Relaxed structures: WO2

In WO2, every W atom was replaced by V, Sn or Ta. Each began in the structure of WO2, and the atoms and the lattice relaxed within its symmetry.

SnO2 (P42/mnm), held on the lattice of WO2, relaxed in PBE:
{"group": "P4_2/mnm", "cell": {"a": 4.997, "c": 2.7}, "sites": [["O", "4f", 0.2048, 0.7952, 0.5], ["Sn", "2a", 0, 0, 0]]}
